Crystal record: Al4Ge4Te3S (Pm)

This crystal was modelled from GaGeTe (R-3m) by replacing 25% of the Te by S in an ordered pattern, then replacing Ga by Al.

The geometry is from r2SCAN+D3(BJ) (VASP, 500 eV cutoff) under symmetry constraints. Single-point runs followed with G0W0@r2SCAN (VASP). Values from rev-vdW-DF2 (VASP) follow a separate relaxation.

Computing times, on virtual CPUs of a shared AMD EPYC server
Method | k-points | One run
r2SCAN+D3(BJ) (VASP) | 6×4×2 | not given
r2SCAN+D3(BJ) (GPAW) | 6×4×2 | 3.2 min on 6 CPUs
rev-vdW-DF2 (VASP) | 6×4×2 | not given
r2SCAN+rVV10 (VASP) | 6×4×2 | not given
HLE17 (VASP) | 6×4×2 | not given
HSE12 (VASP) | 3×2×1 | not given
HSE06+D3(BJ) (VASP) | 3×2×1 | not given
G0W0@r2SCAN (VASP) | 4×3×2 | not given
One run is the wall time to compute the 12-atom cell from scratch, at fixed geometry with those k-points, plus any analysis of its bands, orbitals and charges, which differs between methods.

The G0W0@r2SCAN gap is rough, as its basis and k-mesh aren't fully converged. Spin-orbit coupling is left out of the properties listed below, though the crystal holds Te. The formation energy's elemental references include the S8 molecule.

Monoclinic, Pm (No. 6), with a = 6.873 Å, b = 3.982 Å, c = 11.911 Å, β = 100.9°
Al 1a (0.752, 0, 0.2559), 1b (0.254, 1/2, 0.2610), 1a (0.234, 0, 0.7493), 1b (0.767, 1/2, 0.7477)
Ge 1a (0.820, 0, 0.4644), 1b (0.323, 1/2, 0.4704), 1a (0.176, 0, 0.5404), 1b (0.681, 1/2, 0.5393)
S 1b (0.108, 1/2, 0.8224)
Te 1a (0.618, 0, 0.8539), 1b (0.886, 1/2, 0.1471), 1a (0.380, 0, 0.1481)

Property | r2SCAN+D3(BJ) | G0W0@r2SCAN | rev-vdW-DF2
Band gap (eV) | 1.04 | 1.52 | 0.63
Formation energy (eV/atom) | −0.403 | n/a | −0.363
Volume per atom (Å³) | 26.67 | n/a | 27.09
Harmonic-mean electron mass (m_e) | 0.255 | n/a | 0.122
Harmonic-mean hole mass (m_e) | 0.41 | n/a | n/a

In r2SCAN+D3(BJ) the gap is direct.

At 0 K, the machine-learned potential PET-OMat-S+D3(BJ) finds no imaginary vibration in a supercell of 48 atoms.